Relaxed structures: RbLiGeF6

Films of RbLiGeF6 with (11-20) faces were cut to different thicknesses. Each has the bulk's composition, and bare surfaces. Indices refer to the conventional cell of the ordered crystal (P312). The in-plane lattice was held at the bulk's, and all atoms relaxed.

RbLiGeF6 (P312), relaxed in r2SCAN+D3(BJ) (our DFT code):
{"group": "P312", "cell": {"a": 5.104, "c": 6.049}, "sites": [["F", "6l", 0.3912, 0.0312, 0.6711], ["Ge", "1f", "2/3", "1/3", 0.5], ["Li", "1d", "1/3", "2/3", 0.5], ["Rb", "1a", 0, 0, 0]]}

RbLiGeF6 (P312), relaxed in LDA (SIESTA):
{"group": "P312", "cell": {"a": 5.055, "c": 5.917}, "sites": [["F", "6l", 0.3878, 0.0241, 0.6768], ["Ge", "1f", "2/3", "1/3", 0.5], ["Li", "1d", "1/3", "2/3", 0.5], ["Rb", "1a", 0, 0, 0]]}

The (11-20) surface of RbLiGeF6 (P312), 5.2 Å film, relaxed in r2SCAN (our DFT code):
18
Lattice="6.0792 0 0 0 8.8889 0 0 0 17.8064" pbc="T T F"
F 3.032 7.25 5.932
Ge 3.037 7.489 7.635
F 1.809 8.828 7.639
F 4.268 8.825 7.634
Rb 0.001 4.019 8.026
F 1.768 6.236 7.988
F 4.303 6.232 7.981
Li 3.041 1.255 8.286
F 3.038 3.199 8.292
Li 3.039 5.7 9.52
F 3.042 7.643 9.514
F 1.776 1.788 9.826
F 4.312 1.792 9.818
Rb 6.078 8.464 9.78
Ge 3.042 3.044 10.171
F 1.811 4.381 10.172
F 4.271 4.384 10.168
F 3.048 2.805 11.875

The (11-20) surface of RbLiGeF6 (P312), 5.2 Å film, relaxed in PBEsol (our DFT code):
18
Lattice="6.0203 0 0 0 8.98 0 0 0 17.8064" pbc="T T F"
F 3.02 7.35 5.916
Ge 3.013 7.563 7.633
F 1.775 8.91 7.652
F 4.247 8.913 7.659
Rb 6.018 4.103 8.002
F 1.742 6.291 7.962
F 4.288 6.297 7.973
Li 3.009 1.253 8.303
F 3.014 3.199 8.279
Li 3.011 5.743 9.504
F 3.006 7.689 9.527
F 1.733 1.807 9.834
F 4.278 1.801 9.844
Rb 0.002 8.593 9.804
F 1.773 4.423 10.147
Ge 3.007 3.073 10.173
F 4.245 4.42 10.154
F 3 2.86 11.89

The (11-20) surface of RbLiGeF6 (P312), 5.2 Å film, relaxed in r2SCAN+D3(BJ) (our DFT code):
18
Lattice="6.0489 0 0 0 8.8403 0 0 0 17.8064" pbc="T T F"
F 3.024 7.202 5.924
Ge 3.024 7.45 7.625
F 1.794 8.787 7.624
F 4.254 8.787 7.623
Rb 0 3.971 8.029
F 1.756 6.199 7.983
F 4.292 6.198 7.982
Li 3.025 1.253 8.29
F 3.024 3.194 8.301
Li 3.024 5.673 9.516
F 3.025 7.614 9.505
F 1.757 1.778 9.824
F 4.292 1.779 9.824
Rb 0 8.391 9.778
Ge 3.025 3.03 10.181
F 1.794 4.367 10.183
F 4.255 4.367 10.183
F 3.025 2.782 11.883

The (11-20) surface of RbLiGeF6 (P312), 5.2 Å film, relaxed in HSE06 (our DFT code):
18
Lattice="6.0828 0 0 0 9.0043 0 0 0 17.8064" pbc="T T F"
F 3.029 7.442 5.917
Ge 3.042 7.585 7.631
F 1.816 8.923 7.707
F 4.268 8.923 7.692
Rb 0.004 4.135 7.921
F 1.782 6.317 7.922
F 4.301 6.314 7.903
Li 3.044 1.238 8.33
F 3.029 3.148 8.291
Li 3.039 5.74 9.476
F 3.054 7.65 9.515
F 1.781 1.812 9.903
F 4.301 1.815 9.884
Rb 6.079 8.637 9.885
F 1.815 4.421 10.115
F 4.267 4.421 10.1
Ge 3.041 3.083 10.176
F 3.054 2.94 11.89

The (11-20) surface of RbLiGeF6 (P312), 5.2 Å film, relaxed in LDA (SIESTA):
18
Lattice="5.9161 0 0 0 8.7558 0 0 0 17.8064" pbc="T T F"
F 2.962 6.972 5.959
Ge 2.96 7.368 7.643
F 1.724 8.722 7.552
F 4.194 8.724 7.554
F 1.668 6.141 8.118
F 4.251 6.142 8.121
Li 2.958 1.292 8.193
Rb 5.915 3.903 8.192
F 2.959 3.272 8.284
F 2.957 7.649 9.522
Li 2.958 5.67 9.613
Rb 0.001 8.281 9.614
F 1.665 1.764 9.685
F 4.248 1.763 9.689
Ge 2.957 2.99 10.163
F 1.722 4.346 10.252
F 4.192 4.344 10.255
F 2.954 2.594 11.848

The (11-20) surface of RbLiGeF6 (P312), 7.8 Å film, relaxed in r2SCAN (our DFT code):
27
Lattice="6.0792 0 0 0 8.8889 0 0 0 20.3987" pbc="T T F"
F 2.729 6.548 6.362
F 4.297 2.921 6.616
F 3.981 8.695 7.108
Rb 0.217 4.285 7.253
Li 3.53 1.727 7.52
Ge 2.85 7.511 7.767
F 1.696 8.793 7.989
F 2.083 2.761 8.679
F 1.762 6.412 8.703
F 4.061 7.058 8.97
F 4.093 1.582 9.436
F 4.092 4.182 9.578
Ge 3.04 2.845 10.199
Li 3.04 5.696 10.199
Rb 0 8.733 10.199
F 1.988 4.182 10.821
F 1.986 1.582 10.963
F 2.018 7.058 11.429
F 3.996 2.761 11.719
F 4.317 6.412 11.696
F 4.383 8.793 12.41
Ge 3.229 7.511 12.632
Li 2.549 1.727 12.879
Rb 5.862 4.285 13.146
F 2.099 8.695 13.29
F 1.782 2.921 13.783
F 3.351 6.548 14.037

The (11-20) surface of RbLiGeF6 (P312), 7.8 Å film, relaxed in PBEsol (our DFT code):
27
Lattice="6.0203 0 0 0 8.98 0 0 0 20.3987" pbc="T T F"
F 2.734 6.609 6.329
F 4.335 2.927 6.578
F 3.916 8.812 7.092
Rb 0.248 4.318 7.217
Li 3.547 1.766 7.51
Ge 2.814 7.584 7.743
F 1.602 8.828 7.951
F 2.078 2.794 8.649
F 1.753 6.446 8.685
F 4.042 7.157 8.955
F 4.085 1.622 9.446
F 4.077 4.233 9.591
Ge 3.01 2.889 10.199
Li 3.01 5.754 10.199
Rb 0 8.843 10.199
F 1.944 4.233 10.808
F 1.935 1.622 10.953
F 1.978 7.157 11.444
F 3.942 2.794 11.75
F 4.267 6.446 11.713
F 4.418 8.828 12.447
Ge 3.207 7.584 12.656
Li 2.473 1.766 12.888
Rb 5.772 4.318 13.182
F 2.104 8.812 13.306
F 1.686 2.927 13.82
F 3.286 6.609 14.069

The (11-20) surface of RbLiGeF6 (P312), 7.8 Å film, relaxed in r2SCAN+D3(BJ) (our DFT code):
27
Lattice="6.0489 0 0 0 8.8403 0 0 0 20.3987" pbc="T T F"
F 2.684 6.496 6.373
F 4.221 2.915 6.623
F 3.98 8.631 7.092
Rb 0.162 4.276 7.299
Li 3.468 1.705 7.515
Ge 2.838 7.47 7.767
F 1.71 8.777 7.993
F 2.041 2.744 8.698
F 1.738 6.401 8.725
F 4.054 6.999 8.957
F 4.063 1.561 9.419
F 4.068 4.161 9.563
Ge 3.024 2.824 10.199
Li 3.024 5.672 10.199
Rb 0 8.678 10.199
F 1.981 4.161 10.836
F 1.986 1.561 10.98
F 1.995 6.999 11.442
F 4.007 2.744 11.701
F 4.311 6.401 11.673
F 4.339 8.777 12.406
Ge 3.211 7.47 12.632
Li 2.581 1.705 12.883
Rb 5.886 4.276 13.1
F 2.069 8.631 13.306
F 1.828 2.915 13.775
F 3.365 6.496 14.025

The (11-20) surface of RbLiGeF6 (P312), 7.8 Å film, relaxed in LDA (SIESTA):
27
Lattice="5.9161 0 0 0 8.7558 0 0 0 20.3987" pbc="T T F"
F 2.421 6.426 6.422
F 4.165 2.968 6.777
F 3.954 8.525 7.056
Li 3.389 1.676 7.522
Rb 0.107 4.324 7.605
Ge 2.779 7.412 7.788
F 1.741 0.052 8.081
F 1.989 2.672 8.671
F 1.675 6.441 8.886
F 4.074 6.793 8.859
F 4.013 1.468 9.416
F 4.04 4.109 9.623
Ge 2.958 2.74 10.199
Li 2.958 5.602 10.199
Rb 0 8.508 10.199
F 1.876 4.109 10.776
F 1.903 1.468 10.983
F 4.241 6.441 11.513
F 1.842 6.793 11.54
F 3.927 2.672 11.727
F 4.175 0.052 12.318
Ge 3.137 7.412 12.611
Rb 5.81 4.324 12.794
Li 2.527 1.676 12.876
F 1.962 8.525 13.343
F 1.751 2.968 13.621
F 3.495 6.426 13.977

The (11-20) surface of RbLiGeF6 (P312), 10.4 Å film, relaxed in r2SCAN (our DFT code):
36
Lattice="6.0792 0 0 0 8.8889 0 0 0 22.991" pbc="T T F"
F 3.202 6.557 6.398
F 4.149 2.844 6.681
Rb 6.035 4.34 7.359
F 4.357 8.672 7.361
Li 3.416 1.628 7.581
Ge 3.104 7.506 7.813
F 1.993 8.861 7.858
F 1.842 6.487 8.573
F 1.884 2.788 8.788
F 4.162 6.955 9.113
F 3.962 1.637 9.487
F 3.958 4.228 9.552
Rb 0.053 8.842 10.027
Ge 2.932 2.917 10.233
Li 2.999 5.8 10.304
F 1.914 4.265 10.898
F 1.922 1.692 11.107
F 2.117 7.314 11.263
F 3.963 2.87 11.728
F 4.157 6.137 11.884
F 4.166 8.71 12.093
Li 3.08 1.355 12.687
Ge 3.147 7.362 12.758
Rb 6.026 4.398 12.964
F 2.121 8.672 13.439
F 2.118 6.081 13.504
F 1.917 2.511 13.878
F 4.195 7.232 14.203
F 4.238 2.042 14.418
F 4.086 4.416 15.133
Ge 2.975 3.061 15.178
Li 2.663 6.073 15.41
F 1.722 4.228 15.63
Rb 0.044 8.785 15.632
F 1.931 7.289 16.31
F 2.877 2.113 16.593

The (11-20) surface of RbLiGeF6 (P312), 10.4 Å film, relaxed in PBEsol (our DFT code):
36
Lattice="6.0203 0 0 0 8.98 0 0 0 22.991" pbc="T T F"
F 3.144 6.668 6.319
F 4.167 2.86 6.639
Rb 0.01 4.339 7.299
F 4.303 8.78 7.323
Li 3.432 1.658 7.563
Ge 3.055 7.589 7.766
F 1.93 8.944 7.857
F 1.806 6.537 8.524
F 1.908 2.827 8.746
F 4.135 7.024 9.061
F 3.974 1.666 9.486
F 3.979 4.271 9.571
Rb 0.046 8.91 10.055
Ge 2.926 2.951 10.224
Li 2.997 5.856 10.293
F 1.893 4.311 10.872
F 1.885 1.723 11.084
F 2.09 7.376 11.24
F 3.93 2.886 11.751
F 4.135 6.213 11.907
F 4.127 8.801 12.119
Li 3.023 1.366 12.698
Ge 3.094 7.441 12.767
Rb 5.974 4.42 12.936
F 2.041 8.761 13.42
F 2.046 6.156 13.505
F 1.885 2.534 13.93
F 4.113 7.317 14.245
F 4.215 2.047 14.467
F 4.09 4.454 15.134
Ge 2.965 3.099 15.225
Li 2.588 6.148 15.428
F 1.717 4.29 15.668
Rb 6.01 8.829 15.692
F 1.853 7.35 16.352
F 2.876 2.178 16.672

The (11-20) surface of RbLiGeF6 (P312), 10.4 Å film, relaxed in r2SCAN+D3(BJ) (our DFT code):
36
Lattice="6.0489 0 0 0 8.8403 0 0 0 22.991" pbc="T T F"
F 3.207 6.509 6.403
F 4.077 2.855 6.707
Rb 5.982 4.327 7.39
F 4.351 8.634 7.369
Li 3.361 1.626 7.601
Ge 3.102 7.463 7.812
F 1.983 8.814 7.842
F 1.838 6.449 8.579
F 1.836 2.752 8.814
F 4.16 6.907 9.109
F 3.916 1.609 9.505
F 3.921 4.196 9.548
Rb 0.058 8.798 10.017
Ge 2.897 2.897 10.249
Li 2.976 5.77 10.291
F 1.885 4.252 10.905
F 1.893 1.682 11.142
F 2.111 7.282 11.254
F 3.938 2.862 11.737
F 4.156 6.102 11.849
F 4.164 8.672 12.086
Li 3.073 1.35 12.7
Ge 3.152 7.317 12.742
Rb 5.991 4.378 12.974
F 2.128 8.616 13.443
F 2.133 6.029 13.486
F 1.889 2.487 13.882
F 4.213 7.172 14.177
F 4.211 2.029 14.412
F 4.066 4.393 15.149
Ge 2.947 3.043 15.179
Li 2.688 6.046 15.39
F 1.698 4.214 15.622
Rb 0.067 8.748 15.601
F 1.972 7.275 16.284
F 2.841 2.089 16.588

The (11-20) surface of RbLiGeF6 (P312), 10.4 Å film, relaxed in HSE06 (our DFT code):
36
Lattice="6.0828 0 0 0 9.0043 0 0 0 22.991" pbc="T T F"
F 3.066 6.728 6.242
F 4.256 2.82 6.55
Rb 0.104 4.322 7.09
F 4.318 8.707 7.301
Li 3.561 1.614 7.489
Ge 2.95 7.641 7.679
F 1.982 0.096 7.755
F 1.56 6.723 8.294
F 1.974 2.96 8.729
F 3.887 7.024 9.039
F 3.994 1.682 9.408
F 4.07 4.272 9.611
Rb 6.082 8.849 10.009
Ge 2.989 2.958 10.187
Li 3.129 5.824 10.419
F 2.009 4.299 10.92
F 1.908 1.729 10.983
F 2.101 7.294 11.291
F 3.982 2.792 11.7
F 4.175 6.231 12.008
F 4.074 8.801 12.071
Li 2.954 1.322 12.572
Ge 3.094 7.46 12.804
Rb 0.001 4.346 12.982
F 2.013 8.774 13.38
F 2.089 6.184 13.583
F 2.195 2.522 13.952
F 4.109 7.462 14.262
F 4.523 2.221 14.697
F 4.1 4.598 15.236
Ge 3.133 3.139 15.312
Li 2.522 6.117 15.502
F 1.765 4.205 15.69
Rb 5.979 8.825 15.901
F 1.827 7.322 16.441
F 3.017 2.226 16.749

The (11-20) surface of RbLiGeF6 (P312), 10.4 Å film, relaxed in LDA (SIESTA):
36
Lattice="5.9161 0 0 0 8.7558 0 0 0 22.991" pbc="T T F"
F 3.236 6.506 6.376
F 3.962 2.947 6.943
F 4.359 8.642 7.521
Li 3.266 1.638 7.728
Rb 5.831 4.341 7.691
Ge 3.112 7.401 7.837
F 1.952 8.749 7.868
F 1.837 6.373 8.614
F 1.714 2.606 8.868
F 4.218 6.711 9.066
F 3.827 4.115 9.615
F 3.794 1.509 9.656
Rb 0.085 8.696 9.986
Li 2.921 5.691 10.242
Ge 2.755 2.841 10.332
F 1.719 4.253 10.871
F 2.157 7.255 11.124
F 1.723 1.663 11.271
F 4.193 6.041 11.72
F 3.759 2.877 11.867
F 4.197 8.63 12.12
Li 2.995 1.313 12.749
Ge 3.161 7.219 12.659
Rb 5.831 4.318 13.005
F 2.122 5.886 13.335
F 2.089 8.493 13.376
F 1.698 2.333 13.925
F 4.202 6.984 14.123
F 4.079 1.995 14.377
F 3.964 4.371 15.123
Ge 2.804 3.023 15.154
Li 2.651 6.016 15.263
Rb 0.085 8.719 15.3
F 1.557 4.265 15.471
F 1.954 7.325 16.048
F 2.68 2.128 16.615
